Relaxed structures: YPdP

Biaxial strain was applied to YPdP in the (0001) plane. Positive strain is tensile. The atoms and the rest of the lattice relaxed, so that the only stress is the imposed one.

YPdP (P63/mmc), relaxed in r2SCAN (our DFT code):
{"group": "P6_3/mmc", "cell": {"a": 4.147, "c": 7.571}, "sites": [["P", "2d", "1/3", "2/3", 0.75], ["Pd", "2c", "1/3", "2/3", 0.25], ["Y", "2a", 0, 0, 0]]}

YPdP (P63/mmc), relaxed in LDA (GPAW):
{"group": "P6_3/mmc", "cell": {"a": 4.078, "c": 7.431}, "sites": [["P", "2d", "1/3", "2/3", 0.75], ["Pd", "2c", "1/3", "2/3", 0.25], ["Y", "2a", 0, 0, 0]]}

YPdP (P63/mmc), relaxed in OFR2 (VASP):
{"group": "P6_3/mmc", "cell": {"a": 4.123, "c": 7.524}, "sites": [["P", "2d", "1/3", "2/3", 0.75], ["Pd", "2c", "1/3", "2/3", 0.25], ["Y", "2a", 0, 0, 0]]}

YPdP (P63/mmc), relaxed in r2SCAN+rVV10 (VASP):
{"group": "P6_3/mmc", "cell": {"a": 4.137, "c": 7.543}, "sites": [["P", "2d", "1/3", "2/3", 0.75], ["Pd", "2c", "1/3", "2/3", 0.25], ["Y", "2a", 0, 0, 0]]}

YPdP (P63/mmc), relaxed in HISS (our DFT code):
{"group": "P6_3/mmc", "cell": {"a": 4.167, "c": 7.405}, "sites": [["P", "2d", "1/3", "2/3", 0.75], ["Pd", "2c", "1/3", "2/3", 0.25], ["Y", "2a", 0, 0, 0]]}

YPdP (P63/mmc), relaxed in vdW-DF2 (SIESTA):
{"group": "P6_3/mmc", "cell": {"a": 4.305, "c": 7.678}, "sites": [["P", "2d", "1/3", "2/3", 0.75], ["Pd", "2c", "1/3", "2/3", 0.25], ["Y", "2a", 0, 0, 0]]}

YPdP (P63/mmc), +1% biaxial strain in the (0001) plane, relaxed in r2SCAN (our DFT code):
{"group": "P6_3/mmc", "cell": {"a": 4.188, "c": 7.492}, "sites": [["P", "2d", "1/3", "2/3", 0.75], ["Pd", "2c", "1/3", "2/3", 0.25], ["Y", "2a", 0, 0, 0]]}

YPdP (P63/mmc), +1% biaxial strain in the (0001) plane, relaxed in PBEsol (our DFT code):
{"group": "P6_3/mmc", "cell": {"a": 4.15, "c": 7.417}, "sites": [["P", "2d", "1/3", "2/3", 0.75], ["Pd", "2c", "1/3", "2/3", 0.25], ["Y", "2a", 0, 0, 0]]}

YPdP (P63/mmc), +1% biaxial strain in the (0001) plane, relaxed in LDA (GPAW):
{"group": "P6_3/mmc", "cell": {"a": 4.119, "c": 7.35}, "sites": [["P", "2d", "1/3", "2/3", 0.75], ["Pd", "2c", "1/3", "2/3", 0.25], ["Y", "2a", 0, 0, 0]]}

YPdP (P63/mmc), +1% biaxial strain in the (0001) plane, relaxed in OFR2 (VASP):
{"group": "P6_3/mmc", "cell": {"a": 4.164, "c": 7.441}, "sites": [["P", "2d", "1/3", "2/3", 0.75], ["Pd", "2c", "1/3", "2/3", 0.25], ["Y", "2a", 0, 0, 0]]}

YPdP (P63/mmc), +1% biaxial strain in the (0001) plane, relaxed in r2SCAN+rVV10 (VASP):
{"group": "P6_3/mmc", "cell": {"a": 4.178, "c": 7.462}, "sites": [["P", "2d", "1/3", "2/3", 0.75], ["Pd", "2c", "1/3", "2/3", 0.25], ["Y", "2a", 0, 0, 0]]}

YPdP (P63/mmc), +1% biaxial strain in the (0001) plane, relaxed in HSE06 (our DFT code):
{"group": "P6_3/mmc", "cell": {"a": 4.209, "c": 7.38}, "sites": [["P", "2d", "1/3", "2/3", 0.75], ["Pd", "2c", "1/3", "2/3", 0.25], ["Y", "2a", 0, 0, 0]]}

YPdP (P63/mmc), +1% biaxial strain in the (0001) plane, relaxed in HISS (our DFT code):
{"group": "P6_3/mmc", "cell": {"a": 4.208, "c": 7.353}, "sites": [["P", "2d", "1/3", "2/3", 0.75], ["Pd", "2c", "1/3", "2/3", 0.25], ["Y", "2a", 0, 0, 0]]}

YPdP (P63/mmc), +2% biaxial strain in the (0001) plane, relaxed in r2SCAN (our DFT code):
{"group": "P6_3/mmc", "cell": {"a": 4.229, "c": 7.426}, "sites": [["P", "2d", "1/3", "2/3", 0.75], ["Pd", "2c", "1/3", "2/3", 0.25], ["Y", "2a", 0, 0, 0]]}

YPdP (P63/mmc), +2% biaxial strain in the (0001) plane, relaxed in PBEsol (our DFT code):
{"group": "P6_3/mmc", "cell": {"a": 4.191, "c": 7.338}, "sites": [["P", "2d", "1/3", "2/3", 0.75], ["Pd", "2c", "1/3", "2/3", 0.25], ["Y", "2a", 0, 0, 0]]}

YPdP (P63/mmc), +2% biaxial strain in the (0001) plane, relaxed in LDA (GPAW):
{"group": "P6_3/mmc", "cell": {"a": 4.16, "c": 7.272}, "sites": [["P", "2d", "1/3", "2/3", 0.75], ["Pd", "2c", "1/3", "2/3", 0.25], ["Y", "2a", 0, 0, 0]]}

YPdP (P63/mmc), +2% biaxial strain in the (0001) plane, relaxed in OFR2 (VASP):
{"group": "P6_3/mmc", "cell": {"a": 4.205, "c": 7.369}, "sites": [["P", "2d", "1/3", "2/3", 0.75], ["Pd", "2c", "1/3", "2/3", 0.25], ["Y", "2a", 0, 0, 0]]}

YPdP (P63/mmc), +2% biaxial strain in the (0001) plane, relaxed in r2SCAN+rVV10 (VASP):
{"group": "P6_3/mmc", "cell": {"a": 4.22, "c": 7.393}, "sites": [["P", "2d", "1/3", "2/3", 0.75], ["Pd", "2c", "1/3", "2/3", 0.25], ["Y", "2a", 0, 0, 0]]}

YPdP (P63/mmc), +2% biaxial strain in the (0001) plane, relaxed in HSE06 (our DFT code):
{"group": "P6_3/mmc", "cell": {"a": 4.251, "c": 7.327}, "sites": [["P", "2d", "1/3", "2/3", 0.75], ["Pd", "2c", "1/3", "2/3", 0.25], ["Y", "2a", 0, 0, 0]]}

YPdP (P63/mmc), +2% biaxial strain in the (0001) plane, relaxed in HISS (our DFT code):
{"group": "P6_3/mmc", "cell": {"a": 4.25, "c": 7.302}, "sites": [["P", "2d", "1/3", "2/3", 0.75], ["Pd", "2c", "1/3", "2/3", 0.25], ["Y", "2a", 0, 0, 0]]}

YPdP (P63/mmc), +3% biaxial strain in the (0001) plane, relaxed in r2SCAN (our DFT code):
{"group": "P6_3/mmc", "cell": {"a": 4.271, "c": 7.359}, "sites": [["P", "2d", "1/3", "2/3", 0.75], ["Pd", "2c", "1/3", "2/3", 0.25], ["Y", "2a", 0, 0, 0]]}

YPdP (P63/mmc), +3% biaxial strain in the (0001) plane, relaxed in PBEsol (our DFT code):
{"group": "P6_3/mmc", "cell": {"a": 4.232, "c": 7.269}, "sites": [["P", "2d", "1/3", "2/3", 0.75], ["Pd", "2c", "1/3", "2/3", 0.25], ["Y", "2a", 0, 0, 0]]}

YPdP (P63/mmc), +3% biaxial strain in the (0001) plane, relaxed in LDA (GPAW):
{"group": "P6_3/mmc", "cell": {"a": 4.201, "c": 7.197}, "sites": [["P", "2d", "1/3", "2/3", 0.75], ["Pd", "2c", "1/3", "2/3", 0.25], ["Y", "2a", 0, 0, 0]]}

YPdP (P63/mmc), +3% biaxial strain in the (0001) plane, relaxed in OFR2 (VASP):
{"group": "P6_3/mmc", "cell": {"a": 4.247, "c": 7.303}, "sites": [["P", "2d", "1/3", "2/3", 0.75], ["Pd", "2c", "1/3", "2/3", 0.25], ["Y", "2a", 0, 0, 0]]}

YPdP (P63/mmc), +3% biaxial strain in the (0001) plane, relaxed in r2SCAN+rVV10 (VASP):
{"group": "P6_3/mmc", "cell": {"a": 4.261, "c": 7.328}, "sites": [["P", "2d", "1/3", "2/3", 0.75], ["Pd", "2c", "1/3", "2/3", 0.25], ["Y", "2a", 0, 0, 0]]}

YPdP (P63/mmc), +3% biaxial strain in the (0001) plane, relaxed in HSE06 (our DFT code):
{"group": "P6_3/mmc", "cell": {"a": 4.292, "c": 7.273}, "sites": [["P", "2d", "1/3", "2/3", 0.75], ["Pd", "2c", "1/3", "2/3", 0.25], ["Y", "2a", 0, 0, 0]]}

YPdP (P63/mmc), +3% biaxial strain in the (0001) plane, relaxed in HISS (our DFT code):
{"group": "P6_3/mmc", "cell": {"a": 4.292, "c": 7.25}, "sites": [["P", "2d", "1/3", "2/3", 0.75], ["Pd", "2c", "1/3", "2/3", 0.25], ["Y", "2a", 0, 0, 0]]}

YPdP (P63/mmc), +3% biaxial strain in the (0001) plane, relaxed in vdW-DF2 (SIESTA):
{"group": "P6_3/mmc", "cell": {"a": 4.434, "c": 7.499}, "sites": [["P", "2d", "1/3", "2/3", 0.75], ["Pd", "2c", "1/3", "2/3", 0.25], ["Y", "2a", 0, 0, 0]]}

YPdP (P63/mmc), +3% biaxial strain in the (0001) plane, other dimensions held, relaxed in r2SCAN (our DFT code):
{"group": "P6_3/mmc", "cell": {"a": 4.271, "c": 7.571}, "sites": [["P", "2d", "1/3", "2/3", 0.75], ["Pd", "2c", "1/3", "2/3", 0.25], ["Y", "2a", 0, 0, 0]]}

YPdP (P63/mmc), +3% biaxial strain in the (0001) plane, other dimensions held, relaxed in PBEsol (our DFT code):
{"group": "P6_3/mmc", "cell": {"a": 4.232, "c": 7.496}, "sites": [["P", "2d", "1/3", "2/3", 0.75], ["Pd", "2c", "1/3", "2/3", 0.25], ["Y", "2a", 0, 0, 0]]}

YPdP (P63/mmc), +3% biaxial strain in the (0001) plane, other dimensions held, relaxed in LDA (GPAW):
{"group": "P6_3/mmc", "cell": {"a": 4.201, "c": 7.431}, "sites": [["P", "2d", "1/3", "2/3", 0.75], ["Pd", "2c", "1/3", "2/3", 0.25], ["Y", "2a", 0, 0, 0]]}

YPdP (P63/mmc), +3% biaxial strain in the (0001) plane, other dimensions held, relaxed in OFR2 (VASP):
{"group": "P6_3/mmc", "cell": {"a": 4.247, "c": 7.524}, "sites": [["P", "2d", "1/3", "2/3", 0.75], ["Pd", "2c", "1/3", "2/3", 0.25], ["Y", "2a", 0, 0, 0]]}

YPdP (P63/mmc), +3% biaxial strain in the (0001) plane, other dimensions held, relaxed in r2SCAN+rVV10 (VASP):
{"group": "P6_3/mmc", "cell": {"a": 4.261, "c": 7.543}, "sites": [["P", "2d", "1/3", "2/3", 0.75], ["Pd", "2c", "1/3", "2/3", 0.25], ["Y", "2a", 0, 0, 0]]}

YPdP (P63/mmc), +3% biaxial strain in the (0001) plane, other dimensions held, relaxed in HSE06 (our DFT code):
{"group": "P6_3/mmc", "cell": {"a": 4.292, "c": 7.435}, "sites": [["P", "2d", "1/3", "2/3", 0.75], ["Pd", "2c", "1/3", "2/3", 0.25], ["Y", "2a", 0, 0, 0]]}

YPdP (P63/mmc), +3% biaxial strain in the (0001) plane, other dimensions held, relaxed in HISS (our DFT code):
{"group": "P6_3/mmc", "cell": {"a": 4.292, "c": 7.405}, "sites": [["P", "2d", "1/3", "2/3", 0.75], ["Pd", "2c", "1/3", "2/3", 0.25], ["Y", "2a", 0, 0, 0]]}
